Crystal record: TaZrTi2N4 (Pmm2)

TaZrTi2N4 was modelled from HfZrTi2N4 (Pm; itself made from ZrN by substitution) by replacing Hf by Ta.

r2SCAN: meta-GGA DFT (our DFT code), gave the structure
PBEsol: plane-wave DFT (our DFT code), relaxed for itself

Computing times, on virtual CPUs of a shared AMD EPYC server
Method | k-points | One run
r2SCAN (our DFT code) | 7×13×7 | 61 s on 1 CPU
PBEsol (our DFT code) | 7×13×7 | 44 s on 1 CPU
mBEEF (VASP) | 7×13×7 | not given
SCAN (GPAW) | 7×13×7 | not given
HSE06 (our DFT code) | 6×11×6 | 89 s on 4 CPUs
HSE12+SOC (our DFT code) | 6×11×6 | 5 min on 12 CPUs
PBEsol+DMFT (w2dynamics) | 12×8×6 | not given
One run is the wall time to compute the 8-atom cell from scratch, at fixed geometry with those k-points, plus any analysis of its bands, orbitals and charges, which differs between methods. DMFT's k-points and times are for primitive cells, which can have fewer atoms, and one run covers its bands and all the iterations of its loop.

The resistivity is only the part that phonons cause in a perfect, ordered crystal, by the Boltzmann equation with harmonic phonons and no thermal expansion. In tests, half of 74 compounds measured 1.1 to 2 times r2SCAN's value, or 1.2 to 2.1 times PBEsol's, in part from their defects. A quarter measured more, carbides often several times as much, and a few about a third less than was computed. Spin-orbit coupling is left out, and can matter with Ta: in tests with Ta, W, Re, Ir and Pt, leaving it out put the resistivity 4 to 36% low. The mean over directions is the inverse of the mean conductivity, and is near a polycrystal's value.

Property | Method and value
Formation energy (eV/atom) | r2SCAN gives −1.669, PBEsol gives −1.673
Volume per atom (Å³) | r2SCAN gives 10.42, PBEsol gives 10.22
Resistivity from phonons at 300 K (mean over directions), in μΩ cm | r2SCAN gives 29.8, PBEsol gives 21.9
Bulk modulus (GPa) | PBEsol gives 297

It has no band gap in r2SCAN. It has none in HSE06 or HSE12+SOC either. Dynamical mean-field theory (PBEsol+DMFT in w2dynamics; U = 4.6 eV and J = 0.57 eV on Ti d; a static U of 6 eV on N p) describes the paramagnet at 600 K. Such results depend on U and J, and some true Mott insulators stay metals. The paramagnet is a Fermi liquid. It has a mass enhancement of 1.1 and no large unscreened d moment.

At 0 K, r2SCAN finds no imaginary vibration in a supercell of 128 atoms.

data_TaZrTi2N4
_symmetry_space_group_name_H-M 'Pmm2'
_symmetry_Int_Tables_number 25
_cell_length_a 3.009
_cell_length_b 5.303
_cell_length_c 5.225
_cell_angle_alpha 90
_cell_angle_beta 90
_cell_angle_gamma 90
loop_
_atom_site_label
_atom_site_fract_x
_atom_site_fract_y
_atom_site_fract_z
N1 0 0.2396 0.9917
N2 0.5 0.2434 0.5081
Ti1 0.5 0 0.8336
Ti2 0 0 0.3325
Zr1 0.5 0.5 0.1658
Ta1 0 0.5 0.6686